Relaxed structures: AgGaO2

Shear strain was applied to AgGaO2 between [001] and [010]. The strain is the decrease of the right angle between them, in hundredths of a radian. Only the atoms relaxed in the strained cells.

AgGaO2 (Pna21), relaxed in HSE06 (VASP):
{"group": "Pna2_1", "cell": {"a": 5.602, "b": 7.158, "c": 5.512}, "sites": [["Ag", "4a", 0.055, 0.1252, 0.0016], ["Ga", "4a", 0.0604, 0.6247, 0.0054], ["O", "4a", 0.0386, 0.5821, 0.3347], ["O", "4a", 0.1234, 0.1693, 0.428]]}

AgGaO2 (Pna21), +1.8% shear strain between [001] and [010], relaxed in HSE06 (VASP):
{"group": "Pc", "cell": {"a": 5.512, "b": 5.597, "c": 8.958, "beta": 126.94}, "sites": [["Ag", "2a", 0.6288, 0.3043, 0.6271], ["Ag", "2a", 0.8712, 0.1946, 0.3762], ["Ga", "2a", 0.118, 0.3108, 0.1247], ["Ga", "2a", 0.3713, 0.1894, 0.8754], ["O", "2a", 0.0829, 0.2109, 0.9171], ["O", "2a", 0.2419, 0.3734, 0.6684], ["O", "2a", 0.4004, 0.1278, 0.33], ["O", "2a", 0.746, 0.2879, 0.0811]]}

AgGaO2 (Pna21), +1.8% shear strain between [001] and [010], relaxed in PBEsol (VASP):
{"group": "Pc", "cell": {"a": 5.552, "b": 5.457, "c": 8.924, "beta": 127.43}, "sites": [["Ag", "2a", 0.1544, 0.1955, 0.6409], ["Ag", "2a", 0.3614, 0.3018, 0.3552], ["Ga", "2a", 0.6249, 0.18, 0.1246], ["Ga", "2a", 0.8796, 0.3207, 0.8758], ["O", "2a", 0.2512, 0.2934, 0.9213], ["O", "2a", 0.5896, 0.1495, 0.6584], ["O", "2a", 0.7694, 0.3519, 0.3435], ["O", "2a", 0.9089, 0.206, 0.0804]]}

AgGaO2 (Pna21), +1.8% shear strain between [001] and [010], relaxed in r2SCAN (VASP):
{"group": "Pc", "cell": {"a": 5.527, "b": 5.525, "c": 8.979, "beta": 126.95}, "sites": [["Ag", "2a", 0.1374, 0.2005, 0.6305], ["Ag", "2a", 0.365, 0.2971, 0.3661], ["Ga", "2a", 0.6276, 0.1856, 0.1245], ["Ga", "2a", 0.8818, 0.3151, 0.8756], ["O", "2a", 0.2542, 0.2896, 0.9202], ["O", "2a", 0.5968, 0.1377, 0.6657], ["O", "2a", 0.7624, 0.3635, 0.336], ["O", "2a", 0.9143, 0.2094, 0.0814]]}

AgGaO2 (Pna21), +3.6% shear strain between [001] and [010], relaxed in HSE06 (VASP):
{"group": "Pc", "cell": {"a": 5.513, "b": 5.597, "c": 8.879, "beta": 126.29}, "sites": [["Ag", "2a", 0.6331, 0.3038, 0.6286], ["Ag", "2a", 0.8699, 0.1943, 0.378], ["Ga", "2a", 0.1169, 0.3107, 0.1248], ["Ga", "2a", 0.3726, 0.1895, 0.8753], ["O", "2a", 0.0824, 0.21, 0.9162], ["O", "2a", 0.2424, 0.374, 0.6676], ["O", "2a", 0.3986, 0.1283, 0.3294], ["O", "2a", 0.7448, 0.2873, 0.0802]]}

AgGaO2 (Pna21), +3.6% shear strain between [001] and [010], relaxed in PBEsol (VASP):
{"group": "Pc", "cell": {"a": 5.552, "b": 5.457, "c": 8.846, "beta": 126.79}, "sites": [["Ag", "2a", 0.1549, 0.1949, 0.6376], ["Ag", "2a", 0.3566, 0.2997, 0.3544], ["Ga", "2a", 0.6236, 0.1808, 0.1247], ["Ga", "2a", 0.8819, 0.3206, 0.8761], ["O", "2a", 0.2527, 0.2929, 0.9217], ["O", "2a", 0.593, 0.1494, 0.6597], ["O", "2a", 0.7669, 0.3533, 0.3441], ["O", "2a", 0.9098, 0.2056, 0.0816]]}

AgGaO2 (Pna21), +3.6% shear strain between [001] and [010], relaxed in r2SCAN (VASP):
{"group": "Pc", "cell": {"a": 5.528, "b": 5.525, "c": 8.901, "beta": 126.3}, "sites": [["Ag", "2a", 0.138, 0.2003, 0.6273], ["Ag", "2a", 0.3602, 0.2952, 0.3658], ["Ga", "2a", 0.6266, 0.1869, 0.1245], ["Ga", "2a", 0.8838, 0.3145, 0.8757], ["O", "2a", 0.2556, 0.2889, 0.9204], ["O", "2a", 0.5997, 0.137, 0.667], ["O", "2a", 0.7597, 0.3654, 0.3364], ["O", "2a", 0.9158, 0.209, 0.0829]]}

AgGaO2 (Pna21), +5.4% shear strain between [001] and [010], relaxed in HSE06 (VASP):
{"group": "Pc", "cell": {"a": 5.514, "b": 5.597, "c": 8.801, "beta": 125.63}, "sites": [["Ag", "2a", 0.6374, 0.3033, 0.63], ["Ag", "2a", 0.8686, 0.1942, 0.3798], ["Ga", "2a", 0.1156, 0.3108, 0.1249], ["Ga", "2a", 0.3738, 0.1895, 0.8753], ["O", "2a", 0.0819, 0.2092, 0.9153], ["O", "2a", 0.243, 0.3746, 0.6667], ["O", "2a", 0.3967, 0.1289, 0.3287], ["O", "2a", 0.7436, 0.2866, 0.0793]]}

AgGaO2 (Pna21), +5.4% shear strain between [001] and [010], relaxed in PBEsol (VASP):
{"group": "Pc", "cell": {"a": 5.553, "b": 5.457, "c": 8.767, "beta": 126.14}, "sites": [["Ag", "2a", 0.1544, 0.1953, 0.6333], ["Ag", "2a", 0.3522, 0.2967, 0.3549], ["Ga", "2a", 0.6225, 0.1822, 0.1248], ["Ga", "2a", 0.8844, 0.32, 0.8765], ["O", "2a", 0.2542, 0.2922, 0.9215], ["O", "2a", 0.5965, 0.1485, 0.6614], ["O", "2a", 0.7636, 0.3555, 0.3443], ["O", "2a", 0.9116, 0.2052, 0.0833]]}

AgGaO2 (Pna21), +5.4% shear strain between [001] and [010], relaxed in r2SCAN (VASP):
{"group": "Pc", "cell": {"a": 5.529, "b": 5.525, "c": 8.822, "beta": 125.65}, "sites": [["Ag", "2a", 0.1383, 0.2003, 0.6241], ["Ag", "2a", 0.356, 0.2934, 0.3655], ["Ga", "2a", 0.6255, 0.1879, 0.1246], ["Ga", "2a", 0.8858, 0.314, 0.8758], ["O", "2a", 0.257, 0.2882, 0.9206], ["O", "2a", 0.6023, 0.1366, 0.6683], ["O", "2a", 0.7574, 0.3672, 0.3369], ["O", "2a", 0.9171, 0.2084, 0.0842]]}
